Relaxed structures: Hf2PbSi

Films of Hf2PbSi with (100) faces were cut to different thicknesses. Each has the bulk's composition, and bare surfaces. Indices refer to the conventional cell of the ordered crystal (Pmn21). The in-plane lattice was held at the bulk's, and all atoms relaxed.

Hf2PbSi (Pmn21), relaxed in PBE (Quantum ESPRESSO):
{"group": "Pmn2_1", "cell": {"a": 3.999, "b": 7.435, "c": 5.712}, "sites": [["Hf", "2a", 0, 0.1104, 0.3539], ["Hf", "2a", 0, 0.5579, 0.1267], ["Pb", "2a", 0, 0.1888, 0.8437], ["Si", "2a", 0, 0.6821, 0.6757]]}

The (100) surface of Hf2PbSi (Pmn21), 4.0 Å film, relaxed in PBE (Quantum ESPRESSO):
8
Lattice="7.4337 0 0 0 5.7118 0 0 0 14.9769" pbc="T T F"
Pb 1.777 5.32 5.601
Si 5.26 3.408 6.65
Hf 4.546 0.665 7.019
Hf 0.246 2.029 7.045
Hf 7.188 4.885 7.932
Hf 2.888 3.521 7.958
Si 2.173 0.553 8.327
Pb 5.657 2.464 9.376

The (100) surface of Hf2PbSi (Pmn21), 5.9 Å film, relaxed in PBE (Quantum ESPRESSO):
12
Lattice="7.4337 0 0 0 5.7118 0 0 0 16.9539" pbc="T T F"
Pb 1.41 5.008 5.852
Si 6.08 4.007 6.102
Hf 0.422 2.121 6.851
Hf 4.239 0.026 6.98
Si 2.039 0.727 8.477
Pb 5.323 2.49 8.477
Hf 2.557 3.548 8.477
Hf 6.941 5.182 8.477
Hf 4.239 0.026 9.974
Hf 0.422 2.121 10.103
Si 6.08 4.007 10.852
Pb 1.41 5.008 11.102

The (100) surface of Hf2PbSi (Pmn21), 7.9 Å film, relaxed in PBE (Quantum ESPRESSO):
16
Lattice="7.4337 0 0 0 5.7118 0 0 0 18.9308" pbc="T T F"
Pb 1.546 5.213 6.141
Si 5.38 3.213 6.42
Hf 4.337 0.66 6.771
Hf 0.591 2.346 6.801
Hf 6.612 4.823 8.246
Hf 3.433 3.605 8.311
Si 2.318 1.101 8.442
Pb 6.012 1.886 8.834
Pb 1.422 4.742 10.097
Si 5.116 3.957 10.489
Hf 4 0.75 10.62
Hf 0.822 1.967 10.685
Hf 6.843 5.202 12.13
Hf 3.096 3.515 12.159
Si 2.054 0.357 12.511
Pb 5.888 2.357 12.79
